Computed properties of Ta3Nb3Pb2 (R32)

The starting structure is that of Nb3Sn (Pm-3n), with Sn replaced by Pb and half of the Nb replaced by Ta in one ordered arrangement.

Structure relaxed by PBE in the program VASP. Relaxed separately: the machine-learned potential PET-OMAD-S.

Computing times, on virtual CPUs of a shared server
Method | k-points | One run
PBE (VASP) | 7×7×7 | 3.2 min on 2 CPUs
r2SCAN+rVV10 (VASP) | 7×7×7 | 3.7 min on 8 CPUs
PET-OMAD-S | n/a | under 1 s on 1 CPU
One run is the wall time to compute the 8-atom cell from scratch, at fixed geometry with those k-points, plus any analysis of its bands, orbitals and charges, which differs between methods.

The density of states is a broadened average over interpolated bands, and can be 20% or more from the value at the Fermi level itself.

data_Ta3Nb3Pb2
_symmetry_space_group_name_H-M 'R32'
_symmetry_Int_Tables_number 155
_cell_length_a 7.689
_cell_length_b 7.689
_cell_length_c 9.09
_cell_angle_alpha 90
_cell_angle_beta 90
_cell_angle_gamma 120
loop_
_atom_site_label
_atom_site_fract_x
_atom_site_fract_y
_atom_site_fract_z
Nb1 0 0.7402 0
Ta1 0 0.2549 0.5
Pb1 0 0 0.2464

At 0 K, PET-OMAD-S finds no imaginary vibration in a supercell of 64 atoms. In PBE it is unstable against its elements.

Method | Formation energy (eV/atom) | Volume per atom (Å³) | Bulk modulus (GPa) | Density of states at E_F (states/eV per atom)
PBE | 0.202 | 19.39 | n/a | 1.13
PET-OMAD-S | 0.160 | 18.69 | 159 | n/a

It has no band gap in PBE, and the states at the Fermi level are mainly Nb d and Ta d.